Relaxed structures: NbNiAl2

Films of NbNiAl2 with (100) faces were cut to different thicknesses. Each has the bulk's composition, and bare surfaces. The in-plane lattice was held at the bulk's, and all atoms relaxed.

The (100) surface of NbNiAl2 (I-4m2), 9.4 Å film, relaxed in PBEsol:
20
Lattice="3.7734 0 0 0 8.0954 0 0 0 20.5469" pbc="T T F"
Al 1.887 7.536 6.406
Al 0 2.221 6.51
Nb 1.887 4.323 6.584
Ni 0 6.047 6.809
Nb 0 0.087 8.301
Ni 1.887 1.964 8.259
Al 0 4.084 8.44
Al 1.887 6.09 8.658
Al 1.887 0.106 10.273
Al 0 2.005 10.273
Nb 1.887 3.907 10.273
Ni 0 6.185 10.273
Al 1.887 6.09 11.889
Al 0 4.084 12.107
Nb 0 0.087 12.246
Ni 1.887 1.964 12.288
Ni 0 6.047 13.738
Al 0 2.221 14.037
Nb 1.887 4.323 13.963
Al 1.887 7.536 14.141
